Computed properties of YSbO4 (P21/c)

This crystal was built from ScSbO4 (P21/c) by replacing Sc by Y.

Method
r2SCAN: meta-GGA DFT (our DFT code), gave the structure
HSE06: hybrid DFT (our DFT code), at the r2SCAN geometry
PBEsol: plane-wave DFT (our DFT code), relaxed for itself
MACE-MPA-0: machine-learned potential, relaxed for itself

Computing times, on virtual CPUs of a shared AMD EPYC server
Method | k-points | One run
r2SCAN (our DFT code) | 5×6×5 | 74 s on 1 CPU
PBEsol (our DFT code) | 5×6×5 | 38 s on 1 CPU
r2SCAN+D3(BJ) (our DFT code) | 5×6×5 | 40 s on 1 CPU
mTASK (VASP) | 5×6×5 | not given
B1WC (VASP) | 3×3×3 | not given
HSE06 (our DFT code) | 3×3×3 | 45 s on 1 CPU
HSE06+BSE (VASP) | 5×5×5 | not given
MACE-MPA-0 | n/a | under 1 s on 1 CPU
One run is the wall time to compute the 12-atom cell from scratch, at fixed geometry with those k-points, plus any analysis of its bands, orbitals and charges, which differs between methods. The time of a method with +BSE in its name includes its semilocal bands and screening, but not the run whose gap it borrows.

Spin-orbit coupling is left out of the properties listed below, though the crystal holds Sb.

Structure
data_YSbO4
_symmetry_space_group_name_H-M 'P21/c'
_symmetry_Int_Tables_number 14
_cell_length_a 5.832
_cell_length_b 4.932
_cell_length_c 5.726
_cell_angle_alpha 90
_cell_angle_beta 108.38
_cell_angle_gamma 90
loop_
_atom_site_label
_atom_site_fract_x
_atom_site_fract_y
_atom_site_fract_z
O1 0.1814 0.1587 0.3818
O2 0.6333 0.2713 0.3098
Y1 0 0 0
Sb1 0.5 0 0.5

Y has 6 O at 2.20 to 2.36 Å; Sb has 6 O at 1.93 to 2.04 Å.

Properties
Property | r2SCAN | HSE06 | PBEsol | MACE-MPA-0
Band gap (eV) | 3.01 | 4.05 | 2.26 | n/a
Formation energy (eV/atom) | −2.583 | n/a | −2.411 | −2.516
Volume per atom (Å³) | 13.02 | n/a | 13.01 | 13.49
Mean static permittivity | 19.1 | n/a | 21.2 | n/a
Bulk modulus (GPa) | n/a | n/a | 160 | 149
Harmonic-mean electron mass (m_e) | 0.436 | n/a | 0.419 | n/a
Harmonic-mean hole mass (m_e) | 2.56 | n/a | 2.50 | n/a
Mean electronic permittivity | 3.93 | n/a | 4.37 | n/a
Shear modulus (GPa) | n/a | n/a | 76 | 73

In r2SCAN the gap is direct; the valence edge is mainly O p. Excitons were added by the Bethe-Salpeter equation (HSE06+BSE, in VASP), on r2SCAN bands moved rigidly to the gap of HSE06. The equation's k-mesh and limited bands can put its refractive index 5% off, or 10% near the absorption edge. HSE06's gap is often 1 to 3 eV too narrow in a wide-gap crystal, and about 1 eV in a thin film, which puts the excitons too low by as much, and an index up to 15% too high. In HSE06+BSE, the mean refractive index at 589 nm is 2.01.

Stability
At 0 K, r2SCAN finds no imaginary vibration at the zone centre.